Relaxed structures: HfNiAl

In HfNiAl, one Ni atom in 9 (6-fold site) was replaced by Fe, Ag or Au. All runs used one cell of 27 atoms, in which the atoms and the lattice relaxed.

Fe substituting for Ni (6-fold site) in HfNiAl (P-62m), 1 in 9, relaxed in r2SCAN (VASP):
{"group": "R3m", "cell": {"a": 11.807, "c": 10.3}, "sites": [["Al", "9b", 0.0801, 0.1601, 0.1627], ["Al", "9b", 0.0815, 0.1629, 0.5114], ["Al", "9b", 0.0895, 0.179, 0.8264], ["Fe", "3a", 0, 0, 0.9781], ["Hf", "9b", 0.1929, 0.3859, 0.3355], ["Hf", "9b", 0.1979, 0.3958, 0.0024], ["Hf", "9b", 0.2018, 0.4036, 0.6613], ["Ni", "3a", 0, 0, 0.3393], ["Ni", "3a", 0, 0, 0.6827], ["Ni", "18c", 0.0014, 0.3368, 0.8335]]}

Fe substituting for Ni (6-fold site) in HfNiAl (P-62m), 1 in 9, relaxed in PBEsol (VASP):
{"group": "R3m", "cell": {"a": 11.783, "c": 10.234}, "sites": [["Al", "9b", 0.0807, 0.1613, 0.1626], ["Al", "9b", 0.0821, 0.1642, 0.5113], ["Al", "9b", 0.09, 0.18, 0.8265], ["Fe", "3a", 0, 0, 0.9782], ["Hf", "9b", 0.1934, 0.3869, 0.3357], ["Hf", "9b", 0.1983, 0.3966, 0.0024], ["Hf", "9b", 0.2021, 0.4043, 0.6613], ["Ni", "3a", 0, 0, 0.3392], ["Ni", "3a", 0, 0, 0.6826], ["Ni", "18c", 0.0014, 0.3369, 0.8334]]}

Ag substituting for Ni (6-fold site) in HfNiAl (P-62m), 1 in 9, relaxed in r2SCAN (VASP):
{"group": "R3m", "cell": {"a": 11.884, "c": 10.387}, "sites": [["Ag", "3a", 0, 0, 0.0104], ["Al", "9b", 0.0825, 0.165, 0.4933], ["Al", "9b", 0.0843, 0.1686, 0.8303], ["Al", "9b", 0.0891, 0.1781, 0.1775], ["Hf", "9b", 0.1934, 0.3867, 0.6655], ["Hf", "9b", 0.1961, 0.3923, 0.9991], ["Hf", "9b", 0.2004, 0.4009, 0.3342], ["Ni", "3a", 0, 0, 0.326], ["Ni", "3a", 0, 0, 0.6655], ["Ni", "18c", 0.0016, 0.3339, 0.4997]]}

Ag substituting for Ni (6-fold site) in HfNiAl (P-62m), 1 in 9, relaxed in PBEsol (VASP):
{"group": "R3m", "cell": {"a": 11.845, "c": 10.349}, "sites": [["Ag", "3a", 0, 0, 0.0098], ["Al", "9b", 0.0829, 0.1658, 0.4937], ["Al", "9b", 0.0848, 0.1697, 0.8304], ["Al", "9b", 0.0893, 0.1785, 0.177], ["Hf", "9b", 0.1936, 0.3873, 0.6654], ["Hf", "9b", 0.1965, 0.3929, 0.9992], ["Hf", "9b", 0.2005, 0.4011, 0.3343], ["Ni", "3a", 0, 0, 0.3264], ["Ni", "3a", 0, 0, 0.6657], ["Ni", "18c", 0.0016, 0.3338, 0.4997]]}

Au substituting for Ni (6-fold site) in HfNiAl (P-62m), 1 in 9, relaxed in r2SCAN (VASP):
{"group": "R3m", "cell": {"a": 11.871, "c": 10.419}, "sites": [["Al", "9b", 0.0839, 0.1678, 0.4961], ["Al", "9b", 0.0849, 0.1698, 0.8256], ["Al", "9b", 0.0867, 0.1734, 0.1789], ["Au", "3a", 0, 0, 0.0044], ["Hf", "9b", 0.1953, 0.3905, 0.6652], ["Hf", "9b", 0.1957, 0.3915, 0.001], ["Hf", "9b", 0.1993, 0.3985, 0.3332], ["Ni", "3a", 0, 0, 0.3342], ["Ni", "3a", 0, 0, 0.6625], ["Ni", "18c", 0.0003, 0.3325, 0.8332]]}

Au substituting for Ni (6-fold site) in HfNiAl (P-62m), 1 in 9, relaxed in PBEsol (VASP):
{"group": "R3m", "cell": {"a": 11.828, "c": 10.387}, "sites": [["Al", "9b", 0.0841, 0.1682, 0.4961], ["Al", "9b", 0.0854, 0.1708, 0.8261], ["Al", "9b", 0.0873, 0.1746, 0.1784], ["Au", "3a", 0, 0, 0.0044], ["Hf", "9b", 0.1953, 0.3907, 0.6651], ["Hf", "9b", 0.1961, 0.3921, 0.0009], ["Hf", "9b", 0.1995, 0.399, 0.3334], ["Ni", "3a", 0, 0, 0.3334], ["Ni", "3a", 0, 0, 0.6631], ["Ni", "18c", 0.0001, 0.3325, 0.8332]]}
